Relaxed structures: MnCo4Ge6

Films of MnCo4Ge6 with (001) faces were cut to different thicknesses. Each has the bulk's composition, and bare surfaces. Indices refer to the conventional cell of the ordered crystal (I-42m). The in-plane lattice was held at the bulk's, and all atoms relaxed.

The (001) surface of MnCo4Ge6 (I-42m), 4.3 Å film, spin-polarized, relaxed in PBEsol:
11
Lattice="6.0416 0 0 0 6.0416 0 0 0 16.6341" pbc="T T F"
Ge 5.062 0.98 6.488
Ge 0.98 5.062 6.488
Co 1.101 1.101 7.759
Co 4.94 4.94 7.759
Ge 3.021 0 8.317
Ge 0 3.021 8.317
Mn 3.021 3.021 8.317
Co 4.94 1.101 8.875
Co 1.101 4.94 8.875
Ge 0.98 0.98 10.146
Ge 5.062 5.062 10.146

The (001) surface of MnCo4Ge6 (I-42m), 8.5 Å film, spin-polarized, relaxed in PBEsol:
22
Lattice="6.0416 0 0 0 6.0416 0 0 0 20.9036" pbc="T T F"
Ge 5.063 0.978 6.405
Ge 0.978 5.063 6.405
Co 0.997 0.997 7.757
Co 5.045 5.045 7.757
Ge 3.021 0 8.094
Ge 0 3.021 8.094
Mn 3.021 3.021 8.269
Co 4.88 1.161 8.949
Co 1.161 4.88 8.949
Ge 0.984 0.984 10.089
Ge 5.058 5.058 10.089
Ge 4.004 2.037 10.815
Ge 2.037 4.004 10.815
Co 1.859 1.859 11.955
Co 4.182 4.182 11.955
Mn 0 0 12.635
Ge 3.021 0 12.809
Ge 0 3.021 12.809
Co 4.017 2.024 13.147
Co 2.024 4.017 13.147
Ge 2.042 2.042 14.499
Ge 3.999 3.999 14.499

The (001) surface of MnCo4Ge6 (I-42m), 12.8 Å film, spin-polarized, relaxed in PBEsol:
33
Lattice="6.0416 0 0 0 6.0416 0 0 0 25.1732" pbc="T T F"
Ge 5.052 0.989 6.393
Ge 0.989 5.052 6.393
Co 0.99 0.99 7.745
Co 5.051 5.051 7.745
Ge 3.021 0 8.067
Ge 0 3.021 8.067
Mn 3.021 3.021 8.164
Co 4.886 1.156 8.951
Co 1.156 4.886 8.951
Ge 0.985 0.985 10.085
Ge 5.057 5.057 10.085
Ge 4.002 2.04 10.771
Ge 2.04 4.002 10.771
Co 1.925 1.925 11.943
Co 4.117 4.117 11.943
Mn 0 0 12.587
Ge 3.021 0 12.587
Ge 0 3.021 12.587
Co 4.117 1.925 13.231
Co 1.925 4.117 13.231
Ge 2.04 2.04 14.402
Ge 4.002 4.002 14.402
Ge 5.057 0.985 15.088
Ge 0.985 5.057 15.088
Co 1.156 1.156 16.222
Co 4.886 4.886 16.222
Mn 3.021 3.021 17.009
Ge 3.021 0 17.106
Ge 0 3.021 17.106
Co 5.051 0.99 17.429
Co 0.99 5.051 17.429
Ge 0.989 0.989 18.78
Ge 5.052 5.052 18.78
